Relaxed structures: CoPtZn2

Films of CoPtZn2 with (110) faces were cut to different thicknesses. Each has the bulk's composition, and bare surfaces. The in-plane lattice was held at the bulk's, and all atoms relaxed.

The (110) surface of CoPtZn2 (Fm-3m), 4.2 Å film, spin-polarized, relaxed in r2SCAN:
8
Lattice="4.1709 0 0 0 5.8985 0 0 0 15.078" pbc="T T F"
Zn 0 1.495 6.212
Zn 0 4.404 6.212
Pt 2.085 0 6.648
Co 2.085 2.949 6.751
Co 0 0 8.327
Pt 0 2.949 8.43
Zn 2.085 1.455 8.866
Zn 2.085 4.444 8.866

The (110) surface of CoPtZn2 (Fm-3m), 4.2 Å film, spin-polarized, relaxed in PBEsol:
8
Lattice="4.1557 0 0 0 5.877 0 0 0 15.078" pbc="T T F"
Zn 0 1.532 6.252
Zn 0 4.345 6.252
Pt 2.078 0 6.643
Co 2.078 2.939 6.829
Co 0 0 8.249
Pt 0 2.939 8.434
Zn 2.078 1.407 8.826
Zn 2.078 4.47 8.826

The (110) surface of CoPtZn2 (Fm-3m), 6.2 Å film, spin-polarized, relaxed in r2SCAN:
12
Lattice="4.1709 0 0 0 5.8985 0 0 0 17.156" pbc="T T F"
Zn 0 1.491 6.334
Zn 0 4.407 6.334
Pt 2.085 0 6.498
Co 2.085 2.949 6.59
Co 0 0 8.578
Zn 2.085 1.44 8.578
Pt 0 2.949 8.578
Zn 2.085 4.458 8.578
Co 2.085 2.949 10.566
Pt 2.085 0 10.658
Zn 0 1.491 10.822
Zn 0 4.407 10.822

The (110) surface of CoPtZn2 (Fm-3m), 6.2 Å film, spin-polarized, relaxed in PBEsol:
12
Lattice="4.1557 0 0 0 5.877 0 0 0 17.156" pbc="T T F"
Zn 0 1.508 6.374
Zn 0 4.369 6.374
Pt 2.078 0 6.548
Co 2.078 2.939 6.645
Co 0 0 8.578
Zn 2.078 1.454 8.578
Pt 0 2.939 8.578
Zn 2.078 4.423 8.578
Co 2.078 2.939 10.511
Pt 2.078 0 10.608
Zn 0 1.508 10.782
Zn 0 4.369 10.782

The (110) surface of CoPtZn2 (Fm-3m), 8.3 Å film, spin-polarized, relaxed in r2SCAN:
16
Lattice="4.1709 0 0 0 5.8985 0 0 0 19.2339" pbc="T T F"
Zn 0 1.457 6.245
Zn 0 4.442 6.245
Pt 2.085 0 6.542
Co 2.085 2.949 6.612
Pt 0 2.949 8.411
Co 0 0 8.47
Zn 2.085 1.438 8.68
Zn 2.085 4.461 8.68
Zn 0 1.511 10.554
Zn 0 4.387 10.554
Pt 2.085 0 10.823
Co 2.085 2.949 10.764
Co 0 0 12.622
Pt 0 2.949 12.691
Zn 2.085 1.493 12.989
Zn 2.085 4.406 12.989

The (110) surface of CoPtZn2 (Fm-3m), 8.3 Å film, spin-polarized, relaxed in PBEsol:
16
Lattice="4.1557 0 0 0 5.877 0 0 0 19.2339" pbc="T T F"
Zn 0 1.47 6.271
Zn 0 4.407 6.271
Pt 2.078 0 6.618
Co 2.078 2.939 6.703
Pt 0 2.939 8.416
Co 0 0 8.454
Zn 2.078 1.443 8.712
Zn 2.078 4.434 8.712
Zn 0 1.495 10.522
Zn 0 4.382 10.522
Pt 2.078 0 10.818
Co 2.078 2.939 10.78
Co 0 0 12.531
Pt 0 2.939 12.616
Zn 2.078 1.468 12.963
Zn 2.078 4.409 12.963

The (110) surface of CoPtZn2 (Fm-3m), 10.4 Å film, spin-polarized, relaxed in r2SCAN:
20
Lattice="4.1709 0 0 0 5.8985 0 0 0 21.3119" pbc="T T F"
Zn 0 1.471 6.239
Zn 0 4.428 6.239
Pt 2.085 0 6.461
Co 2.085 2.949 6.538
Co 0 0 8.492
Pt 0 2.949 8.454
Zn 2.085 1.452 8.572
Zn 2.085 4.447 8.572
Pt 2.085 0 10.656
Zn 0 1.511 10.656
Co 2.085 2.949 10.656
Zn 0 4.387 10.656
Zn 2.085 1.452 12.74
Zn 2.085 4.447 12.74
Co 0 0 12.819
Pt 0 2.949 12.858
Co 2.085 2.949 14.774
Pt 2.085 0 14.85
Zn 0 1.471 15.073
Zn 0 4.428 15.073

The (110) surface of CoPtZn2 (Fm-3m), 10.4 Å film, spin-polarized, relaxed in PBEsol (doubtful):
20
Lattice="4.1557 0 0 0 5.877 0 0 0 21.3119" pbc="T T F"
Zn 0 1.499 6.332
Zn 0 4.378 6.332
Pt 2.078 0 6.568
Co 2.078 2.939 6.659
Co 0 0 8.505
Pt 0 2.939 8.523
Zn 2.078 1.464 8.618
Zn 2.078 4.413 8.618
Pt 2.078 0 10.656
Zn 0 1.484 10.656
Co 2.078 2.939 10.656
Zn 0 4.393 10.656
Zn 2.078 1.464 12.694
Zn 2.078 4.413 12.694
Co 0 0 12.807
Pt 0 2.939 12.789
Pt 2.078 0 14.744
Co 2.078 2.939 14.653
Zn 0 1.499 14.98
Zn 0 4.378 14.98
